Crystal record: Ni4MnCu3 (I4/mmm)

This crystal was derived from NiCu (P4/mmm; itself made from Ni by substitution) by replacing 25% of the Cu by Mn in an ordered pattern.

How was it computed?
We optimised the atoms and lattice with plane-wave PBE in VASP, keeping the symmetry. For comparison we relaxed it with the machine-learned potential MACE-MPA-0.

Computing times, on virtual CPUs of a shared server
Method | k-points | One run
PBE (VASP) | 10×10×10 | 1.9 min on 8 CPUs
MACE-MPA-0 | n/a | under 1 s on 1 CPU
One run is the wall time to compute the 8-atom cell from scratch, at fixed geometry with those k-points, plus any analysis of its bands, orbitals and charges, which differs between methods.

The density of states is a broadened average over interpolated bands, and can be 20% or more from the value at the Fermi level itself. The formation energy's elemental references include antiferromagnetic fcc Mn. Bulk Ni4MnCu3 was computed with parallel spins. At its relaxed geometry under PBE, one antiparallel start ends about 95 meV per magnetic atom higher, and no other order was tried. The k-mesh alone can make changes of about 3% in the density of states, so its trend here is hardly resolved.

What does the calculation predict?
Property | PBE | MACE-MPA-0
Formation energy (eV/atom) | 0.005 | −0.015
Spin moment per atom (μB) | 0.59 | n/a
Volume per atom (Å³) | 11.53 | 11.70
Bulk modulus (GPa) | n/a | 159
Density of states at E_F (states/eV per atom) | 0.94 | n/a

It has no band gap in PBE, and the states at the Fermi level are mainly Ni d.

What is known of its stability?
At 0 K, MACE-MPA-0 finds no imaginary vibration in a supercell of 64 atoms.

Where are the atoms?
data_Ni4MnCu3
_symmetry_space_group_name_H-M 'I4/mmm'
_symmetry_Int_Tables_number 139
_cell_length_a 5.127
_cell_length_b 5.127
_cell_length_c 7.015
_cell_angle_alpha 90
_cell_angle_beta 90
_cell_angle_gamma 90
loop_
_atom_site_label
_atom_site_fract_x
_atom_site_fract_y
_atom_site_fract_z
Ni1 0.25 0.25 0.25
Mn1 0 0 0
Cu1 0 0.5 0
Cu2 0 0 0.5